Relaxed structures: Ta2CuAl5

In Ta2CuAl5, every Cu atom was replaced by Ag or Pt. Each began in the structure of Ta2CuAl5, and the atoms and the lattice relaxed within its symmetry.

Ta2CuAl5 (P4/mmm), relaxed in r2SCAN+D3(BJ):
{"group": "P4/mmm", "cell": {"a": 3.785, "c": 8.498}, "sites": [["Al", "1c", 0.5, 0.5, 0], ["Al", "4i", 0, 0.5, 0.2583], ["Cu", "1b", 0, 0, 0.5], ["Ta", "1a", 0, 0, 0], ["Ta", "1d", 0.5, 0.5, 0.5]]}

Ta2AgAl5 (P4/mmm), relaxed in r2SCAN+D3(BJ):
{"group": "P4/mmm", "cell": {"a": 3.872, "c": 8.536}, "sites": [["Ag", "1b", 0, 0, 0.5], ["Al", "1c", 0.5, 0.5, 0], ["Al", "4i", 0, 0.5, 0.2529], ["Ta", "1a", 0, 0, 0], ["Ta", "1d", 0.5, 0.5, 0.5]]}

Ta2PtAl5 (P4/mmm), unstable to distortion according to a learned potential, relaxed in PBEsol:
{"group": "P4/mmm", "cell": {"a": 3.858, "c": 8.456}, "sites": [["Al", "1c", 0.5, 0.5, 0], ["Al", "4i", 0, 0.5, 0.2535], ["Pt", "1b", 0, 0, 0.5], ["Ta", "1a", 0, 0, 0], ["Ta", "1d", 0.5, 0.5, 0.5]]}

Ta2PtAl5 (P4/mmm), unstable to distortion according to a learned potential, relaxed in r2SCAN+D3(BJ):
{"group": "P4/mmm", "cell": {"a": 3.845, "c": 8.439}, "sites": [["Al", "1c", 0.5, 0.5, 0], ["Al", "4i", 0, 0.5, 0.2522], ["Pt", "1b", 0, 0, 0.5], ["Ta", "1a", 0, 0, 0], ["Ta", "1d", 0.5, 0.5, 0.5]]}

Ta2AgAl5 (P4/mmm), held on the lattice of Ta2CuAl5, relaxed in r2SCAN:
{"group": "P4/mmm", "cell": {"a": 3.804, "c": 8.545}, "sites": [["Ag", "1b", 0, 0, 0.5], ["Al", "1c", 0.5, 0.5, 0], ["Al", "4i", 0, 0.5, 0.2517], ["Ta", "1a", 0, 0, 0], ["Ta", "1d", 0.5, 0.5, 0.5]]}

Ta2AgAl5 (P4/mmm), held on the lattice of Ta2CuAl5, relaxed in PBEsol:
{"group": "P4/mmm", "cell": {"a": 3.798, "c": 8.525}, "sites": [["Ag", "1b", 0, 0, 0.5], ["Al", "1c", 0.5, 0.5, 0], ["Al", "4i", 0, 0.5, 0.2525], ["Ta", "1a", 0, 0, 0], ["Ta", "1d", 0.5, 0.5, 0.5]]}

Ta2AgAl5 (P4/mmm), held on the lattice of Ta2CuAl5, relaxed in r2SCAN+D3(BJ):
{"group": "P4/mmm", "cell": {"a": 3.785, "c": 8.498}, "sites": [["Ag", "1b", 0, 0, 0.5], ["Al", "1c", 0.5, 0.5, 0], ["Al", "4i", 0, 0.5, 0.2516], ["Ta", "1a", 0, 0, 0], ["Ta", "1d", 0.5, 0.5, 0.5]]}
